Computed properties of TaNb3VN5 (Cm)

The starting structure is that of NbN (P-6m2), with 1/5 of the Nb replaced by V and 1/5 of the Nb replaced by Ta in one ordered arrangement.

The geometry is from r2SCAN (VASP, 520 eV cutoff) under symmetry constraints. Values from the machine-learned potential PET-OMat-S follow a separate relaxation.

Computing times, on virtual CPUs of a shared server
Method | k-points | One run
r2SCAN (VASP) | 13×13×4 | not given
r2SCAN (GPAW) | 13×13×4 | 26 min on 8 CPUs
PET-OMat-S | n/a | under 1 s on 1 CPU
One run is the wall time to compute the 10-atom cell from scratch, at fixed geometry with those k-points, plus any analysis of its bands, orbitals and charges, which differs between methods.

The density of states is a broadened average over interpolated bands, and can be 20% or more from the value at the Fermi level itself.

Method | Formation energy (eV/atom) | Volume per atom (Å³) | Bulk modulus (GPa) | Density of states at E_F (states/eV per atom)
r2SCAN | −1.350 | 10.43 | n/a | 0.09
PET-OMat-S | −1.151 | 10.62 | 325 | n/a

It has no band gap in r2SCAN, and the states at the Fermi level are mainly Nb d and V d.

At 0 K, PET-OMat-S finds no imaginary vibration in a supercell of 40 atoms.

The crystal is monoclinic, Cm (No. 8), with a = 7.593 Å, b = 2.919 Å, c = 9.880 Å, β = 107.7°. Its sites are N 2a (0.800, 0, 0.870), 2a (0.998, 0, 0.664), 2a (0.199, 0, 0.460), 2a (0.403, 0, 0.267), 2a (0.601, 0, 0.074); V 2a (0.099, 0, 0.232); Nb 2a (0.500, 0, 0.835), 2a (0.699, 0, 0.631), 2a (0.303, 0, 0.041); Ta 2a (0.899, 0, 0.427).